Relaxed structures: Hf7C2N5

The amount of Ti in Hf7C2N5 was varied, by putting it in place of one Hf atom (site 3 of 4) in cells of 28 and 14 atoms. In each cell the atoms and the lattice relaxed.

Hf7C2N5 (I4/mmm), relaxed in PBEsol:
{"group": "I4/mmm", "cell": {"a": 3.205, "c": 31.753}, "sites": [["C", "4e", 0, 0, 0.357], ["Hf", "2a", 0, 0, 0], ["Hf", "4e", 0, 0, 0.1423], ["Hf", "4e", 0, 0, 0.2868], ["Hf", "4e", 0, 0, 0.4278], ["N", "2b", 0, 0, 0.5], ["N", "4e", 0, 0, 0.0703], ["N", "4e", 0, 0, 0.215]]}

Hf7C2N5 (I4/mmm), relaxed in HSE06:
{"group": "I4/mmm", "cell": {"a": 3.222, "c": 31.909}, "sites": [["C", "4e", 0, 0, 0.3569], ["Hf", "2a", 0, 0, 0], ["Hf", "4e", 0, 0, 0.1421], ["Hf", "4e", 0, 0, 0.2872], ["Hf", "4e", 0, 0, 0.4275], ["N", "2b", 0, 0, 0.5], ["N", "4e", 0, 0, 0.0698], ["N", "4e", 0, 0, 0.2154]]}

Ti substituting for Hf (site 3 of 4) in Hf7C2N5 (I4/mmm), 7.14% Ti, relaxed in r2SCAN:
28
Lattice="3.2035 3.2035 0 3.2114 -3.2114 0 -1.6017 -1.6017 -15.9582" pbc="T T T"
N 1.606 -1.606 -13.743
N 1.602 1.602 -13.737
Hf 0 0 -13.642
Hf 3.207 -0.004 -13.641
Hf 1.606 -1.606 -11.425
C 0 0 -11.389
C 3.207 -0.004 -11.387
Hf 1.602 1.602 -11.424
Hf 0 0 -9.159
Hf 3.207 -0.004 -9.161
N 1.606 -1.606 -9.073
N 1.602 1.602 -9.075
N 0 0 -6.855
N 3.207 -0.004 -6.853
Hf 1.606 -1.606 -6.753
Hf 1.602 1.602 -6.753
C 1.606 -1.606 -4.559
C 1.602 1.602 -4.56
Hf 0 0 -4.533
Ti 3.207 -0.004 -4.524
Hf 1.606 -1.606 -2.352
Hf 1.602 1.602 -2.352
N 0 0 -2.248
N 3.207 -0.004 -2.248
N 1.606 -1.606 -0.012
Hf 0 0 -0.015
Hf 3.207 -0.004 -0.013
N 1.602 1.602 -0.01

Ti substituting for Hf (site 3 of 4) in Hf7C2N5 (I4/mmm), 7.14% Ti, relaxed in PBEsol:
28
Lattice="3.1858 3.1858 0 3.193 -3.193 0 -1.5929 -1.5929 -15.8481" pbc="T T T"
N 1.597 -1.597 -13.631
Hf 0 0 -13.564
Hf 3.189 -0.004 -13.562
N 1.593 1.593 -13.625
Hf 1.597 -1.597 -11.339
C 0 0 -11.315
C 3.189 -0.004 -11.311
Hf 1.593 1.593 -11.337
Hf 0 0 -9.079
Hf 3.189 -0.004 -9.081
N 1.597 -1.597 -9.02
N 1.593 1.593 -9.022
N 0 0 -6.797
N 3.189 -0.004 -6.785
Hf 1.597 -1.597 -6.723
Hf 1.593 1.593 -6.725
C 1.597 -1.597 -4.526
Hf 0 0 -4.508
Ti 3.189 -0.004 -4.502
C 1.593 1.593 -4.526
Hf 1.597 -1.597 -2.32
N 3.189 -0.004 -2.259
Hf 1.593 1.593 -2.318
N 0 0 -2.247
N 1.597 -1.597 -0.013
Hf 0 0 -0.016
Hf 3.189 -0.004 -0.014
N 1.593 1.593 -0.012

Ti substituting for Hf (site 3 of 4) in Hf7C2N5 (I4/mmm), 7.14% Ti, relaxed in HSE06:
28
Lattice="3.2008 3.2008 0 3.2083 -3.2083 0 -1.6004 -1.6004 -15.9403" pbc="T T T"
N 1.604 -1.604 -13.731
N 1.6 1.6 -13.724
Hf 0 0 -13.628
Hf 3.205 -0.004 -13.626
Hf 1.604 -1.604 -11.414
C 0 0 -11.376
C 3.205 -0.004 -11.373
Hf 1.6 1.6 -11.413
N 1.604 -1.604 -9.06
Hf 0 0 -9.148
Hf 3.205 -0.004 -9.149
N 1.6 1.6 -9.062
N 0 0 -6.85
N 3.205 -0.004 -6.843
Hf 1.604 -1.604 -6.747
Hf 1.6 1.6 -6.745
C 1.604 -1.604 -4.554
C 1.6 1.6 -4.555
Hf 0 0 -4.527
Ti 3.205 -0.004 -4.515
Hf 1.604 -1.604 -2.349
N 3.205 -0.004 -2.25
Hf 1.6 1.6 -2.349
N 0 0 -2.243
N 1.604 -1.604 -0.013
Hf 0 0 -0.015
Hf 3.205 -0.004 -0.016
N 1.6 1.6 -0.011

Ti substituting for Hf (site 3 of 4) in Hf7C2N5 (I4/mmm), 14.3% Ti, relaxed in r2SCAN:
14
Lattice="0 -3.1928 0 -3.1928 0 0 1.5964 -1.5964 -15.9166" pbc="T T T"
N -1.596 -1.596 -13.715
Hf 0 -3.193 -13.614
C 0 -3.193 -11.354
Hf -1.596 -1.596 -11.395
Hf 0 -3.193 -9.126
N -1.596 -1.596 -9.038
N 0 -3.193 -6.807
Hf -1.596 -1.596 -6.698
Ti 0 -3.193 -4.51
C -1.596 -1.596 -4.541
Hf -1.596 -1.596 -2.374
N 0 -3.193 -2.272
Hf 0 -3.193 -0.031
N -1.596 -1.596 -0.023

Ti substituting for Hf (site 3 of 4) in Hf7C2N5 (I4/mmm), 14.3% Ti, relaxed in PBEsol:
14
Lattice="0 -3.1756 0 -3.1756 0 0 1.5878 -1.5878 -15.795" pbc="T T T"
N -1.588 -1.588 -13.592
Hf 0 -3.176 -13.524
C 0 -3.176 -11.269
Hf -1.588 -1.588 -11.298
Hf 0 -3.176 -9.036
N -1.588 -1.588 -8.977
N 0 -3.176 -6.736
Hf -1.588 -1.588 -6.667
Ti 0 -3.176 -4.487
C -1.588 -1.588 -4.508
N 0 -3.176 -2.277
Hf -1.588 -1.588 -2.341
Hf 0 -3.176 -0.032
N -1.588 -1.588 -0.026

Ti substituting for Hf (site 3 of 4) in Hf7C2N5 (I4/mmm), 14.3% Ti, relaxed in HSE06:
14
Lattice="0 -3.1887 0 -3.1887 0 0 1.5943 -1.5943 -15.895" pbc="T T T"
N -1.594 -1.594 -13.698
Hf 0 -3.189 -13.598
Hf -1.594 -1.594 -11.38
C 0 -3.189 -11.338
Hf 0 -3.189 -9.111
N -1.594 -1.594 -9.023
N 0 -3.189 -6.794
Hf -1.594 -1.594 -6.69
Ti 0 -3.189 -4.5
C -1.594 -1.594 -4.535
Hf -1.594 -1.594 -2.369
N 0 -3.189 -2.275
Hf 0 -3.189 -0.034
N -1.594 -1.594 -0.024
